Monoclinic AgPAsN from first principles

AgPAsN was derived from CuPN2 (I-42d) by replacing 50% of the N by As in an ordered pattern, then replacing Cu by Ag, then rearranging the As and N atoms into a pattern of space group C2.

We optimised the atoms and lattice with plane-wave r2SCAN in VASP, keeping the symmetry. For comparison we relaxed it with PBEsol (VASP).

Computing times, on virtual CPUs of a shared Intel Xeon server
Method | k-points | One run
r2SCAN (VASP) | 6×6×5 | not given
r2SCAN (GPAW) | 6×6×5 | 30 min on 8 CPUs
PBEsol (VASP) | 6×6×5 | not given
LAK (VASP) | 6×6×5 | not given
rMS-RPBEl (VASP) | 6×6×5 | not given
HSE03 (VASP) | 3×3×3 | not given
HSE06 (VASP) | 3×3×3 | not given
One run is the wall time to compute the 16-atom cell from scratch, at fixed geometry with those k-points, plus any analysis of its bands, orbitals and charges, which differs between methods.

An atom moved by 1.5 Å as the cell relaxed, so its bonds may not be those that it was built with. The cell's proportions changed by 35% as it relaxed. A machine-learned potential finds that this structure, once disturbed, distorts and gains at least 50 meV per atom. The formation energy's elemental references include orthorhombic P. The density of states is a broadened average over interpolated bands, and can be 20% or more from the value at the Fermi level itself.

data_AgPAsN
_symmetry_space_group_name_H-M 'C2'
_symmetry_Int_Tables_number 5
_cell_length_a 7.445
_cell_length_b 9.601
_cell_length_c 8.343
_cell_angle_alpha 90
_cell_angle_beta 114.45
_cell_angle_gamma 90
loop_
_atom_site_label
_atom_site_fract_x
_atom_site_fract_y
_atom_site_fract_z
As1 0.3672 0.9286 0.1104
N1 0.4776 0.3333 0.3333
As2 0.232 0.0809 0.4507
N2 0.1552 0.6911 0.1568
P1 0 0.9351 0.5
P2 0 0.5985 0
P3 0.3198 0.2553 0.6611
Ag1 0 0.4006 0.5
Ag2 0 0.9867 0
Ag3 0.1627 0.2503 0.1669

In r2SCAN another ordering, of space group C2, lies 108 meV/atom lower.

Property | r2SCAN | PBEsol
Formation energy (eV/atom) | 0.138 | 0.149
Volume per atom (Å³) | 16.97 | 16.45
Density of states within 0.4 eV of E_F (states/eV per atom) | 0.23 | 0.23

It has no band gap in r2SCAN, and the states at the Fermi level are mainly As p and Ag d. In GPAW, r2SCAN gives a formation energy of 0.197 eV/atom. The machine-learned potential SevenNet-l3i5 has no result, as it relaxes the crystal to another structure.